Relaxed structures: V3Ge

In V3Ge, one Ge atom in 8 was replaced by Li, Mn or Cd. All runs used one cell of 32 atoms, in which the atoms and the lattice relaxed.

Li substituting for Ge in V3Ge (Pm-3n), 1 in 8, relaxed in r2SCAN:
{"group": "Im-3", "cell": {"a": 9.473}, "sites": [["Ge", "6b", 0, 0, 0.5], ["Ge", "8c", 0.25, 0.25, 0.25], ["Li", "2a", 0, 0, 0], ["V", "24g", 0, 0.124, 0.2544], ["V", "24g", 0, 0.3732, 0.2483]]}

Li substituting for Ge in V3Ge (Pm-3n), 1 in 8, relaxed in PBEsol:
{"group": "Im-3", "cell": {"a": 9.409}, "sites": [["Ge", "6b", 0, 0, 0.5], ["Ge", "8c", 0.25, 0.25, 0.25], ["Li", "2a", 0, 0, 0], ["V", "24g", 0, 0.1243, 0.2535], ["V", "24g", 0, 0.3728, 0.2486]]}

Mn substituting for Ge in V3Ge (Pm-3n), 1 in 8, relaxed in r2SCAN:
{"group": "Im-3", "cell": {"a": 9.443}, "sites": [["Ge", "6b", 0, 0, 0.5], ["Ge", "8c", 0.25, 0.25, 0.25], ["Mn", "2a", 0, 0, 0], ["V", "24g", 0, 0.1218, 0.2471], ["V", "24g", 0, 0.3745, 0.2476]]}

Mn substituting for Ge in V3Ge (Pm-3n), 1 in 8, relaxed in PBEsol:
{"group": "Im-3", "cell": {"a": 9.381}, "sites": [["Ge", "6b", 0, 0, 0.5], ["Ge", "8c", 0.25, 0.25, 0.25], ["Mn", "2a", 0, 0, 0], ["V", "24g", 0, 0.122, 0.2467], ["V", "24g", 0, 0.3752, 0.2478]]}

Cd substituting for Ge in V3Ge (Pm-3n), 1 in 8, relaxed in r2SCAN:
{"group": "Im-3", "cell": {"a": 9.519}, "sites": [["Cd", "2a", 0, 0, 0], ["Ge", "6b", 0, 0, 0.5], ["Ge", "8c", 0.25, 0.25, 0.25], ["V", "24g", 0, 0.1253, 0.2601], ["V", "24g", 0, 0.3734, 0.2475]]}

Cd substituting for Ge in V3Ge (Pm-3n), 1 in 8, relaxed in PBEsol:
{"group": "Im-3", "cell": {"a": 9.454}, "sites": [["Cd", "2a", 0, 0, 0], ["Ge", "6b", 0, 0, 0.5], ["Ge", "8c", 0.25, 0.25, 0.25], ["V", "24g", 0, 0.1261, 0.2593], ["V", "24g", 0, 0.3727, 0.2479]]}
